ZrSn3Te8 (P-3m1)

ZrSn3Te8 was derived from MoSn3Se8 (P-3m1; itself made from SnSe2 by substitution) by replacing Mo by Zr, then replacing Se by Te.

The geometry is from rVV10 (our DFT code, 420 eV cutoff) under symmetry constraints. Single-point runs followed with r2SCAN+rVV10 (VASP).

Computing times, on virtual CPUs of a shared Intel Xeon (Granite Rapids) server
Method | k-points | One run
rVV10 (our DFT code) | 10×10×1 | 2.2 min on 1 CPU
r2SCAN+rVV10 (VASP) | 10×10×1 | not given
One run is the wall time to compute the 12-atom cell from scratch, at fixed geometry with those k-points, plus any analysis of its bands, orbitals and charges, which differs between methods.

The density of states is a broadened average over interpolated bands, and can be 20% or more from the value at the Fermi level itself. rVV10: This metal's shear constants change too much with the k-mesh or smearing to give. The geometry comes from the rVV10 functional, which tends to make lattice constants too large, by up to about 3%.

data_ZrSn3Te8
_symmetry_space_group_name_H-M 'P-3m1'
_symmetry_Int_Tables_number 164
_cell_length_a 4.266
_cell_length_b 4.266
_cell_length_c 24.973
_cell_angle_alpha 90
_cell_angle_beta 90
_cell_angle_gamma 120
loop_
_atom_site_label
_atom_site_fract_x
_atom_site_fract_y
_atom_site_fract_z
Te1 0.6667 0.3333 0.1889
Te2 0.3333 0.6667 0.0675
Te3 0.6667 0.3333 0.4262
Te4 0.3333 0.6667 0.3344
Zr1 0 0 0
Sn1 0 0 0.2585
Sn2 0 0 0.5

At 0 K, rVV10 finds a vibration that is very soft or unstable.

Property | rVV10 | r2SCAN+rVV10
Formation energy (eV/atom) | −0.266 | n/a
Volume per atom (Å³) | 32.80 | n/a
Density of states within 0.4 eV of E_F (states/eV per atom) | 0.60 | 0.51
Highest phonon at Γ (cm⁻¹) | 176 | n/a

It has no band gap in rVV10, and the states at the Fermi level are mainly Te p.